Relaxed structures: Ti2RhPtGa2

One point defect at a time was put into Ti2RhPtGa2: Ti vacancy; Ga-on-Ti antisite. The perfect cell has 36 atoms. Its lattice was held, and the atoms relaxed.

Ti2RhPtGa2 (P-6m2), relaxed in PBEsol (GPAW):
{"group": "P-6m2", "cell": {"a": 4.385, "c": 5.275}, "sites": [["Ga", "1d", "1/3", "2/3", 0.5], ["Ga", "1e", "2/3", "1/3", 0], ["Pt", "1f", "2/3", "1/3", 0.5], ["Rh", "1c", "1/3", "2/3", 0], ["Ti", "2g", 0, 0, 0.2434]]}

A neutral Ti vacancy in Ti2RhPtGa2 (P-6m2), 36-atom cell, relaxed in r2SCAN (VASP):
{"group": "P31m", "cell": {"a": 7.602, "c": 10.687}, "sites": [["Ga", "3c", 0, 0.3289, 0.2393], ["Ga", "3c", 0, 0.3335, 0.7461], ["Ga", "3c", 0, 0.6629, 0.5031], ["Ga", "3c", 0, 0.6666, 0.0083], ["Pt", "3c", 0, 0.6661, 0.2539], ["Pt", "3c", 0, 0.6682, 0.7542], ["Rh", "3c", 0, 0.3277, 0.496], ["Rh", "3c", 0, 0.3306, 0.9934], ["Ti", "1a", 0, 0, 0.3702], ["Ti", "1a", 0, 0, 0.6225], ["Ti", "1a", 0, 0, 0.8967], ["Ti", "2b", "1/3", "2/3", 0.124], ["Ti", "2b", "1/3", "2/3", 0.3778], ["Ti", "2b", "1/3", "2/3", 0.6222], ["Ti", "2b", "1/3", "2/3", 0.8788]]}

A neutral Ti vacancy in Ti2RhPtGa2 (P-6m2), 36-atom cell, relaxed in PBEsol (GPAW):
{"group": "P31m", "cell": {"a": 7.595, "c": 10.55}, "sites": [["Ga", "3c", 0, 0.3224, 0.2352], ["Ga", "3c", 0, 0.3337, 0.742], ["Ga", "3c", 0, 0.6635, 0.5065], ["Ga", "3c", 0, 0.6717, 0.0118], ["Pt", "3c", 0, 0.6602, 0.2575], ["Pt", "3c", 0, 0.6679, 0.7577], ["Rh", "3c", 0, 0.3289, 0.4928], ["Rh", "3c", 0, 0.3349, 0.9896], ["Ti", "1a", 0, 0, 0.3778], ["Ti", "1a", 0, 0, 0.6225], ["Ti", "1a", 0, 0, 0.8916], ["Ti", "2b", "1/3", "2/3", 0.1241], ["Ti", "2b", "1/3", "2/3", 0.3777], ["Ti", "2b", "1/3", "2/3", 0.6222], ["Ti", "2b", "1/3", "2/3", 0.8794]]}

A neutral Ga-on-Ti antisite in Ti2RhPtGa2 (P-6m2), 36-atom cell, relaxed in r2SCAN (VASP):
{"group": "P31m", "cell": {"a": 7.602, "c": 10.687}, "sites": [["Ga", "1a", 0, 0, 0.1246], ["Ga", "3c", 0, 0.3345, 0.7534], ["Ga", "3c", 0, 0.3418, 0.2543], ["Ga", "3c", 0, 0.6543, 0.9962], ["Ga", "3c", 0, 0.6639, 0.4974], ["Pt", "3c", 0, 0.6679, 0.7482], ["Pt", "3c", 0, 0.6752, 0.2447], ["Rh", "3c", 0, 0.3204, 0.0038], ["Rh", "3c", 0, 0.3306, 0.5009], ["Ti", "1a", 0, 0, 0.3846], ["Ti", "1a", 0, 0, 0.6213], ["Ti", "1a", 0, 0, 0.8747], ["Ti", "2b", "1/3", "2/3", 0.1224], ["Ti", "2b", "1/3", "2/3", 0.3792], ["Ti", "2b", "1/3", "2/3", 0.6218], ["Ti", "2b", "1/3", "2/3", 0.8756]]}

A neutral Ga-on-Ti antisite in Ti2RhPtGa2 (P-6m2), 36-atom cell, relaxed in PBEsol (GPAW):
{"group": "P31m", "cell": {"a": 7.595, "c": 10.55}, "sites": [["Ga", "1a", 0, 0, 0.1243], ["Ga", "3c", 0, 0.3341, 0.757], ["Ga", "3c", 0, 0.3427, 0.2582], ["Ga", "3c", 0, 0.6541, 0.993], ["Ga", "3c", 0, 0.6646, 0.4942], ["Pt", "3c", 0, 0.6674, 0.7452], ["Pt", "3c", 0, 0.6759, 0.2416], ["Rh", "3c", 0, 0.3206, 0.0073], ["Rh", "3c", 0, 0.3316, 0.5041], ["Ti", "1a", 0, 0, 0.386], ["Ti", "1a", 0, 0, 0.6213], ["Ti", "1a", 0, 0, 0.8723], ["Ti", "2b", "1/3", "2/3", 0.1217], ["Ti", "2b", "1/3", "2/3", 0.379], ["Ti", "2b", "1/3", "2/3", 0.6213], ["Ti", "2b", "1/3", "2/3", 0.8752]]}
